Relaxed structures: BaPtBi3

Films of BaPtBi3 with (010) faces were cut to different thicknesses. Each has the bulk's composition, and bare surfaces. Indices refer to the conventional cell of the ordered crystal (Pmn21). The in-plane lattice was held at the bulk's, and all atoms relaxed.

BaPtBi3 (Pmn21), relaxed in PBEsol:
{"group": "Pmn2_1", "cell": {"a": 7.033, "b": 6.534, "c": 6.598}, "sites": [["Ba", "2a", 0, 0.1611, 0.0036], ["Bi", "2a", 0, 0.8898, 0.5641], ["Bi", "4b", 0.2422, 0.3242, 0.4612], ["Pt", "2a", 0, 0.6065, 0.2669]]}

BaPtBi3 (Pmn21), relaxed in r2SCAN+D3(BJ):
{"group": "Pmn2_1", "cell": {"a": 7.05, "b": 6.592, "c": 6.612}, "sites": [["Ba", "2a", 0, 0.1622, 0.0013], ["Bi", "2a", 0, 0.8893, 0.562], ["Bi", "4b", 0.2408, 0.3238, 0.4633], ["Pt", "2a", 0, 0.6052, 0.2669]]}

The (010) surface of BaPtBi3 (Pmn21), 6.5 Å film, relaxed in r2SCAN:
10
Lattice="6.6437 0 0 0 7.095 0 0 0 18.093" pbc="T T F"
Bi 5.946 3.548 6.671
Ba 0.35 0 7.093
Bi 3.572 1.779 7.815
Bi 3.572 5.316 7.815
Pt 1.462 3.548 8.401
Pt 4.784 0 9.692
Bi 0.25 1.769 10.278
Bi 0.25 5.326 10.278
Ba 3.672 3.548 11
Bi 2.625 0 11.422

The (010) surface of BaPtBi3 (Pmn21), 6.5 Å film, relaxed in PBEsol:
10
Lattice="6.5981 0 0 0 7.0327 0 0 0 18.093" pbc="T T F"
Bi 5.9 3.516 6.691
Ba 0.348 0 7.138
Bi 3.549 1.749 7.828
Bi 3.549 5.284 7.828
Pt 1.453 3.516 8.387
Pt 4.752 0 9.706
Bi 0.25 1.768 10.265
Bi 0.25 5.265 10.265
Ba 3.647 3.516 10.955
Bi 2.601 0 11.402

The (010) surface of BaPtBi3 (Pmn21), 6.5 Å film, relaxed in r2SCAN+D3(BJ):
10
Lattice="6.6133 0 0 0 7.0506 0 0 0 18.093" pbc="T T F"
Bi 5.921 3.525 6.65
Ba 0.345 0 7.087
Bi 3.558 1.763 7.812
Bi 3.558 5.288 7.812
Pt 1.453 3.525 8.388
Pt 4.76 0 9.705
Bi 0.251 1.763 10.281
Bi 0.251 5.288 10.281
Ba 3.652 3.525 11.006
Bi 2.614 0 11.442

The (010) surface of BaPtBi3 (Pmn21), 13.1 Å film, relaxed in r2SCAN:
20
Lattice="6.6437 0 0 0 7.095 0 0 0 24.6267" pbc="T T F"
Bi 6.001 3.548 6.552
Ba 0.312 0 6.945
Bi 3.602 1.754 7.751
Bi 3.602 5.341 7.751
Pt 1.48 3.548 8.282
Pt 4.862 0 9.642
Bi 0.215 1.824 10.172
Bi 0.215 5.271 10.172
Ba 3.326 3.548 11.152
Bi 2.867 0 11.508
Bi 6.189 3.548 13.119
Ba 0.004 0 13.475
Bi 3.537 1.723 14.455
Bi 3.537 5.372 14.455
Pt 1.54 3.548 14.985
Pt 4.802 0 16.345
Bi 0.28 1.793 16.876
Bi 0.28 5.302 16.876
Ba 3.634 3.548 17.682
Bi 2.679 0 18.075

The (010) surface of BaPtBi3 (Pmn21), 13.1 Å film, relaxed in PBEsol:
20
Lattice="6.5981 0 0 0 7.0327 0 0 0 24.6267" pbc="T T F"
Bi 5.959 3.516 6.627
Ba 0.312 0 7.051
Bi 3.59 1.73 7.833
Bi 3.59 5.302 7.833
Pt 1.482 3.516 8.33
Pt 4.821 0 9.728
Bi 0.22 1.811 10.212
Bi 0.22 5.222 10.212
Ba 3.274 3.516 11.187
Bi 2.833 0 11.561
Bi 6.132 3.516 13.065
Ba 6.573 0 13.44
Bi 3.519 1.705 14.414
Bi 3.519 5.327 14.414
Pt 1.522 3.516 14.899
Pt 4.781 0 16.297
Bi 0.291 1.786 16.794
Bi 0.291 5.247 16.794
Ba 3.611 3.516 17.575
Bi 2.66 0 18

The (010) surface of BaPtBi3 (Pmn21), 13.1 Å film, relaxed in r2SCAN+D3(BJ):
20
Lattice="6.6133 0 0 0 7.0506 0 0 0 24.6267" pbc="T T F"
Bi 5.974 3.525 6.564
Ba 0.317 0 6.972
Bi 3.59 1.739 7.777
Bi 3.59 5.312 7.777
Pt 1.473 3.525 8.3
Pt 4.834 0 9.68
Bi 0.214 1.817 10.194
Bi 0.214 5.234 10.194
Ba 3.303 3.525 11.163
Bi 2.852 0 11.541
Bi 6.159 3.525 13.086
Ba 6.61 0 13.464
Bi 3.521 1.708 14.433
Bi 3.521 5.342 14.433
Pt 1.527 3.525 14.947
Pt 4.779 0 16.327
Bi 0.283 1.786 16.85
Bi 0.283 5.264 16.85
Ba 3.624 3.525 17.655
Bi 2.667 0 18.063

The (010) surface of BaPtBi3 (Pmn21), 19.6 Å film, relaxed in r2SCAN:
30
Lattice="6.6437 0 0 0 7.095 0 0 0 31.1605" pbc="T T F"
Bi 6.028 3.548 6.464
Ba 0.334 0 6.875
Bi 3.63 1.753 7.685
Bi 3.63 5.342 7.685
Pt 1.502 3.548 8.193
Pt 4.858 0 9.594
Bi 0.226 1.832 10.072
Bi 0.226 5.263 10.072
Ba 3.379 3.548 11.042
Bi 2.881 0 11.5
Bi 6.186 3.548 13.062
Ba 6.573 0 13.293
Bi 3.531 1.732 14.394
Bi 3.531 5.363 14.394
Pt 1.513 3.548 14.914
Pt 4.835 0 16.246
Bi 0.209 1.816 16.766
Bi 0.209 5.279 16.766
Ba 3.251 3.548 17.868
Bi 2.864 0 18.098
Bi 6.203 3.548 19.66
Ba 0.058 0 20.119
Bi 3.548 1.716 21.088
Bi 3.548 5.38 21.088
Pt 1.536 3.548 21.567
Pt 4.824 0 22.968
Bi 0.308 1.794 23.475
Bi 0.308 5.301 23.475
Ba 3.656 3.548 24.286
Bi 2.706 0 24.696

The (010) surface of BaPtBi3 (Pmn21), 19.6 Å film, relaxed in PBEsol:
30
Lattice="6.5981 0 0 0 7.0327 0 0 0 31.1605" pbc="T T F"
Bi 5.985 3.516 6.607
Ba 0.338 0 7.043
Bi 3.618 1.73 7.831
Bi 3.618 5.303 7.831
Pt 1.504 3.516 8.307
Pt 4.816 0 9.743
Bi 0.231 1.817 10.179
Bi 0.231 5.216 10.179
Ba 3.329 3.516 11.142
Bi 2.837 0 11.601
Bi 6.137 3.516 13.071
Ba 6.509 0 13.333
Bi 3.522 1.72 14.417
Bi 3.522 5.312 14.417
Pt 1.501 3.516 14.902
Pt 4.8 0 16.259
Bi 0.223 1.796 16.744
Bi 0.223 5.237 16.744
Ba 3.21 3.516 17.827
Bi 2.838 0 18.09
Bi 6.136 3.516 19.559
Ba 0.03 0 20.019
Bi 3.53 1.699 20.981
Bi 3.53 5.333 20.981
Pt 1.517 3.516 21.417
Pt 4.803 0 22.854
Bi 0.319 1.786 23.329
Bi 0.319 5.246 23.329
Ba 3.637 3.516 24.118
Bi 2.686 0 24.554

The (010) surface of BaPtBi3 (Pmn21), 19.6 Å film, relaxed in r2SCAN+D3(BJ):
30
Lattice="6.6133 0 0 0 7.0506 0 0 0 31.1605" pbc="T T F"
Bi 6.001 3.525 6.509
Ba 0.342 0 6.937
Bi 3.617 1.739 7.744
Bi 3.617 5.312 7.744
Pt 1.494 3.525 8.245
Pt 4.829 0 9.662
Bi 0.218 1.828 10.13
Bi 0.218 5.222 10.13
Ba 3.346 3.525 11.093
Bi 2.866 0 11.562
Bi 6.157 3.525 13.058
Ba 6.549 0 13.325
Bi 3.523 1.716 14.401
Bi 3.523 5.335 14.401
Pt 1.51 3.525 14.898
Pt 4.816 0 16.262
Bi 0.217 1.81 16.759
Bi 0.217 5.241 16.759
Ba 3.242 3.525 17.836
Bi 2.851 0 18.103
Bi 6.173 3.525 19.599
Ba 0.039 0 20.068
Bi 3.524 1.697 21.03
Bi 3.524 5.354 21.03
Pt 1.522 3.525 21.498
Pt 4.801 0 22.916
Bi 0.31 1.786 23.416
Bi 0.31 5.264 23.416
Ba 3.649 3.525 24.223
Bi 2.695 0 24.652
